Relaxed structures: Mg3RuC4

Films of Mg3RuC4 with (100) faces were cut to different thicknesses. Each has the bulk's composition, and bare surfaces. The in-plane lattice was held at the bulk's, and all atoms relaxed.

The (100) surface of Mg3RuC4 (Immm), 3.4 Å film, relaxed in PBEsol:
16
Lattice="4.453 0 0 0 11.6377 0 0 0 14.7044" pbc="T T F"
Mg 0 5.819 5.655
Mg 2.227 3.306 6.432
Mg 2.227 8.332 6.432
Ru 2.227 5.819 7.112
C 1.569 1.323 7.248
C 2.884 1.323 7.248
C 1.569 10.315 7.248
C 2.884 10.315 7.248
C 0.657 4.496 7.456
C 3.796 4.496 7.456
C 0.657 7.142 7.456
C 3.796 7.142 7.456
Ru 0 0 7.592
Mg 0 2.513 8.273
Mg 0 9.125 8.273
Mg 2.227 0 9.049

The (100) surface of Mg3RuC4 (Immm), 5.1 Å film, relaxed in PBEsol:
24
Lattice="4.453 0 0 0 11.6377 0 0 0 16.4088" pbc="T T F"
C 1.578 1.312 6.399
C 2.875 1.312 6.399
C 1.578 10.326 6.399
C 2.875 10.326 6.399
Ru 0 0 6.478
Mg 0 5.819 6.648
Mg 2.227 3.513 6.705
Mg 2.227 8.124 6.705
Mg 2.227 0 8.204
Mg 0 2.022 8.204
C 0.695 4.182 8.204
C 3.758 4.182 8.204
Ru 2.227 5.819 8.204
C 0.695 7.455 8.204
C 3.758 7.455 8.204
Mg 0 9.616 8.204
Mg 2.227 3.513 9.703
Mg 2.227 8.124 9.703
Mg 0 5.819 9.761
Ru 0 0 9.931
C 1.578 1.312 10.009
C 2.875 1.312 10.009
C 1.578 10.326 10.009
C 2.875 10.326 10.009

The (100) surface of Mg3RuC4 (Immm), 6.8 Å film, relaxed in PBEsol:
32
Lattice="4.453 0 0 0 11.6377 0 0 0 18.1132" pbc="T T F"
Mg 0 5.819 6.321
C 1.577 1.291 6.642
C 2.877 1.291 6.642
Mg 2.227 3.443 6.608
Mg 2.227 8.194 6.608
C 1.577 10.347 6.642
C 2.877 10.347 6.642
Ru 0 0 6.736
Ru 2.227 5.819 7.723
C 0.681 4.281 8.003
C 3.772 4.281 8.003
C 0.681 7.356 8.003
C 3.772 7.356 8.003
Mg 0 2.087 8.368
Mg 0 9.551 8.368
Mg 2.227 0 8.464
Mg 0 5.819 9.649
Mg 2.227 3.732 9.745
Mg 2.227 7.905 9.745
C 1.545 1.538 10.11
C 2.908 1.538 10.11
C 1.545 10.1 10.11
C 2.908 10.1 10.11
Ru 0 0 10.39
Ru 2.227 5.819 11.378
Mg 0 2.376 11.506
C 0.65 4.528 11.471
C 3.803 4.528 11.471
C 0.65 7.11 11.471
C 3.803 7.11 11.471
Mg 0 9.262 11.506
Mg 2.227 0 11.792

The (100) surface of Mg3RuC4 (Immm), 8.5 Å film, relaxed in PBEsol:
40
Lattice="4.453 0 0 0 11.6377 0 0 0 19.8176" pbc="T T F"
C 1.575 1.331 6.456
C 2.878 1.331 6.456
C 1.575 10.306 6.456
C 2.878 10.306 6.456
Ru 0 0 6.568
Mg 0 5.819 6.568
Mg 2.227 3.495 6.728
Mg 2.227 8.143 6.728
Ru 2.227 5.819 7.974
Mg 2.227 0 8.194
Mg 0 2.104 8.19
C 0.688 4.273 8.199
C 3.765 4.273 8.199
C 0.688 7.365 8.199
C 3.765 7.365 8.199
Mg 0 9.534 8.19
Ru 0 0 9.909
C 1.563 1.432 9.909
C 2.89 1.432 9.909
Mg 2.227 3.703 9.909
Mg 0 5.819 9.909
Mg 2.227 7.935 9.909
C 1.563 10.206 9.909
C 2.89 10.206 9.909
Mg 2.227 0 11.624
Mg 0 2.104 11.628
C 0.688 4.273 11.619
C 3.765 4.273 11.619
C 0.688 7.365 11.619
C 3.765 7.365 11.619
Mg 0 9.534 11.628
Ru 2.227 5.819 11.844
Mg 2.227 3.495 13.09
Mg 2.227 8.143 13.09
Ru 0 0 13.25
Mg 0 5.819 13.249
C 1.575 1.331 13.361
C 2.878 1.331 13.361
C 1.575 10.306 13.361
C 2.878 10.306 13.361
